AgInRuH6 (P312)

AgInRuH6 was modelled from KInRuH6 (P312) by replacing K by Ag.

Our DFT code relaxed the cell in PBEsol, with our DFT code's soft PAW datasets, plane waves to 420 eV, Gaussian smearing of 0.1 eV. A copy was also relaxed with the hybrid HSE06 (our DFT code), the machine-learned potential MACE-MPA-0 and r2SCAN (our DFT code).

Computing times, on virtual CPUs of a shared AMD EPYC server
Method | k-points | One run
PBEsol (our DFT code) | 7×7×5 | 21 s on 1 CPU
r2SCAN (our DFT code) | 7×7×5 | 12 s on 1 CPU
mTASK (VASP) | 7×7×5 | not given
HSE06 (our DFT code) | 7×7×5 | 54 s on 2 CPUs
RPA@r2SCAN (VASP) | n/a | not given
MACE-MPA-0 | n/a | under 1 s on 1 CPU
One run is the wall time to compute the 9-atom cell from scratch, at fixed geometry with those k-points, plus any analysis of its bands, orbitals and charges, which differs between methods. The RPA's time for a cell covers about twenty starts of its program, on the primitive cell and several k-meshes, which count as one run.

The cell's proportions changed by 28% as it relaxed. A machine-learned potential finds that this structure, once disturbed, distorts and gains at least 79 meV per atom.

Trigonal, P312 (No. 149), with a = 4.665 Å, c = 4.687 Å
H 6l (0.0949, 0.3751, 0.256)
Ag 1a (0, 0, 0)
Ru 1d (1/3, 2/3, 1/2)
In 1f (2/3, 1/3, 1/2)

In has 6 H at 2.22 Å; Ag has 6 H at 1.98 Å.

Property | PBEsol | HSE06 | MACE-MPA-0 | r2SCAN
Band gap (eV) | 0.21 | 1.75 | n/a | 0.91
Formation energy (eV/atom) | 0.084 | 0.049 | 0.060 | 0.084
Volume per atom (Å³) | 9.81 | 10.18 | 10.22 | 10.05
Harmonic-mean electron mass (m_e) | n/a | 0.575 | n/a | 0.574
Harmonic-mean hole mass (m_e) | n/a | 0.59 | n/a | 0.60
Highest TO phonon at Γ (cm⁻¹) | 1817 | 1858 | 1766 | 1817

At 0 K, PBEsol finds it unstable against strain. In PBEsol it is unstable against its elements. The RPA's numerical error is about 5 meV per atom in a crystal with a clear gap and 15 in one without, or at times three times that, so it doesn't resolve smaller differences. In RPA@r2SCAN (VASP), at the PBEsol geometry and so with some strain energy, this crystal's formation energy from the elements is 0.197 eV/atom.